Relaxed structures: Sc4GeSe3

In Sc4GeSe3, every Ge atom was replaced by Si, Ti or Sn. Each began in the structure of Sc4GeSe3, and the atoms and the lattice relaxed within its symmetry.

Sc4GeSe3 (Cmmm), relaxed in PBEsol:
{"group": "Cmmm", "cell": {"a": 7.675, "b": 10.834, "c": 3.822}, "sites": [["Ge", "2c", 0, 0.5, 0.5], ["Sc", "4g", 0.2406, 0.5, 0], ["Sc", "4j", 0, 0.2566, 0.5], ["Se", "2d", 0, 0, 0.5], ["Se", "4e", 0.25, 0.25, 0]]}

Sc4GeSe3 (Cmmm), relaxed in HISS:
{"group": "Cmmm", "cell": {"a": 7.747, "b": 10.939, "c": 3.852}, "sites": [["Ge", "2c", 0, 0.5, 0.5], ["Sc", "4g", 0.2361, 0.5, 0], ["Sc", "4j", 0, 0.2593, 0.5], ["Se", "2d", 0, 0, 0.5], ["Se", "4e", 0.25, 0.25, 0]]}

Sc4GeSe3 (Cmmm), relaxed in HSE06:
{"group": "Cmmm", "cell": {"a": 7.755, "b": 10.947, "c": 3.856}, "sites": [["Ge", "2c", 0, 0.5, 0.5], ["Sc", "4g", 0.2373, 0.5, 0], ["Sc", "4j", 0, 0.2586, 0.5], ["Se", "2d", 0, 0, 0.5], ["Se", "4e", 0.25, 0.25, 0]]}

Sc4SiSe3 (Cmmm), relaxed in PBEsol:
{"group": "Cmmm", "cell": {"a": 7.679, "b": 10.818, "c": 3.803}, "sites": [["Sc", "4g", 0.2382, 0.5, 0], ["Sc", "4j", 0, 0.2586, 0.5], ["Se", "2d", 0, 0, 0.5], ["Se", "4e", 0.25, 0.25, 0], ["Si", "2c", 0, 0.5, 0.5]]}

Sc4SiSe3 (Cmmm), relaxed in HSE06:
{"group": "Cmmm", "cell": {"a": 7.754, "b": 10.926, "c": 3.839}, "sites": [["Sc", "4g", 0.2347, 0.5, 0], ["Sc", "4j", 0, 0.2607, 0.5], ["Se", "2d", 0, 0, 0.5], ["Se", "4e", 0.25, 0.25, 0], ["Si", "2c", 0, 0.5, 0.5]]}

Sc4TiSe3 (Cmmm), spin-polarized, not the ground state, relaxed in PBEsol:
{"group": "Cmmm", "cell": {"a": 8.223, "b": 10.881, "c": 3.631}, "sites": [["Sc", "4g", 0.2372, 0, 0], ["Sc", "4j", 0, 0.251, 0.5], ["Se", "2d", 0, 0, 0.5], ["Se", "4e", 0.25, 0.25, 0], ["Ti", "2c", 0, 0.5, 0.5]]}

Sc4TiSe3 (Cmmm), spin-polarized, not the ground state, relaxed in HSE06:
{"group": "Cmmm", "cell": {"a": 8.301, "b": 11.1, "c": 3.68}, "sites": [["Sc", "4g", 0.2368, 0, 0], ["Sc", "4j", 0, 0.2511, 0.5], ["Se", "2d", 0, 0, 0.5], ["Se", "4e", 0.25, 0.25, 0], ["Ti", "2c", 0, 0.5, 0.5]]}

Sc4SnSe3 (Cmmm), relaxed in PBEsol:
{"group": "Cmmm", "cell": {"a": 7.837, "b": 11.029, "c": 3.863}, "sites": [["Sc", "4g", 0.2392, 0, 0], ["Sc", "4j", 0, 0.2459, 0.5], ["Se", "2d", 0, 0, 0.5], ["Se", "4e", 0.25, 0.25, 0], ["Sn", "2c", 0, 0.5, 0.5]]}

Sc4SnSe3 (Cmmm), relaxed in HISS:
{"group": "Cmmm", "cell": {"a": 7.882, "b": 11.135, "c": 3.911}, "sites": [["Sc", "4g", 0.2443, 0, 0], ["Sc", "4j", 0, 0.2484, 0.5], ["Se", "2d", 0, 0, 0.5], ["Se", "4e", 0.25, 0.25, 0], ["Sn", "2c", 0, 0.5, 0.5]]}

Sc4SnSe3 (Cmmm), relaxed in HSE06:
{"group": "Cmmm", "cell": {"a": 7.896, "b": 11.142, "c": 3.908}, "sites": [["Sc", "4g", 0.2427, 0, 0], ["Sc", "4j", 0, 0.2476, 0.5], ["Se", "2d", 0, 0, 0.5], ["Se", "4e", 0.25, 0.25, 0], ["Sn", "2c", 0, 0.5, 0.5]]}

Sc4SnSe3 (Cmmm), held on the lattice of Sc4GeSe3, relaxed in r2SCAN:
{"group": "Cmmm", "cell": {"a": 7.778, "b": 10.974, "c": 3.867}, "sites": [["Sc", "4g", 0.2417, 0, 0], ["Sc", "4j", 0, 0.2469, 0.5], ["Se", "2d", 0, 0, 0.5], ["Se", "4e", 0.25, 0.25, 0], ["Sn", "2c", 0, 0.5, 0.5]]}

Sc4SnSe3 (Cmmm), held on the lattice of Sc4GeSe3, relaxed in PBEsol:
{"group": "Cmmm", "cell": {"a": 7.675, "b": 10.834, "c": 3.822}, "sites": [["Sc", "4g", 0.2384, 0, 0], ["Sc", "4j", 0, 0.2451, 0.5], ["Se", "2d", 0, 0, 0.5], ["Se", "4e", 0.25, 0.25, 0], ["Sn", "2c", 0, 0.5, 0.5]]}

Sc4SnSe3 (Cmmm), held on the lattice of Sc4GeSe3, relaxed in HSE06:
{"group": "Cmmm", "cell": {"a": 7.755, "b": 10.947, "c": 3.856}, "sites": [["Sc", "4g", 0.2413, 0, 0], ["Sc", "4j", 0, 0.2466, 0.5], ["Se", "2d", 0, 0, 0.5], ["Se", "4e", 0.25, 0.25, 0], ["Sn", "2c", 0, 0.5, 0.5]]}
